Cubic Sr2WTlO6 from first principles

Sr2WTlO6 was modelled from Ba2WInO6 (I4/mmm) by replacing In by Al, then replacing Ba by Sr, then replacing Al by Tl.

Structure relaxed by r2SCAN in our DFT code. Relaxed separately: the hybrid HSE06 (our DFT code) and the machine-learned potential PET-OMAD-S.

Computing times, on virtual CPUs of a shared AMD EPYC server
Method | k-points | One run
r2SCAN (our DFT code) | 8×8×8 | 44 s on 1 CPU
r2SCAN (VASP) | 8×8×8 | not given
rSCAN (VASP) | 8×8×8 | not given
HSE12s (our DFT code) | 8×8×8 | 40 s on 8 CPUs
HSE06 (our DFT code) | 8×8×8 | 42 s on 8 CPUs
PET-OMAD-S | n/a | under 1 s on 1 CPU
One run is the wall time to compute the 10-atom cell from scratch, at fixed geometry with those k-points, plus any analysis of its bands, orbitals and charges, which differs between methods.

A machine-learned potential finds that this structure, once disturbed, distorts and gains at least 182 meV per atom. HSE06 tends to make a metal's bands too wide and its moments too large, so a GGA is often nearer to measurement. The density of states is a broadened average over interpolated bands, and can be 20% or more from the value at the Fermi level itself.

Method | Formation energy (eV/atom) | Volume per atom (Å³) | Density of states at E_F (states/eV per atom) | Highest phonon at Γ (cm⁻¹)
r2SCAN | −2.259 | 15.23 | 0.19 | 840
HSE06 | −2.029 | 15.17 | 0.17 | 855
PET-OMAD-S | n/a | 14.61 | n/a | 727

It has no band gap in r2SCAN, and the states at the Fermi level are mainly Tl s and O p. It has none in HSE12s or HSE06 either.

At 0 K, r2SCAN finds it unstable, with imaginary vibration at the zone centre (down to 219i cm⁻¹).

The crystal is cubic (Fm-3m). Its primitive cell in JSON:
{"lattice_angstrom": [[-2.997, 2.997, 4.2385], [2.997, -2.997, 4.2385], [2.997, 2.997, -4.2385]], "species": ["O", "O", "O", "O", "O", "O", "Tl", "Sr", "Sr", "W"], "fractional": [[0.2749, 0.2749, 0.0], [0.7251, 0.7251, 0.0], [0.2749, 0.2749, 0.5498], [0.7251, 0.7251, 0.4502], [0.2749, 0.7251, 0.0], [0.7251, 0.2749, 0.0], [0.0, 0.0, 0.0], [0.75, 0.25, 0.5], [0.25, 0.75, 0.5], [0.5, 0.5, 0.0]]}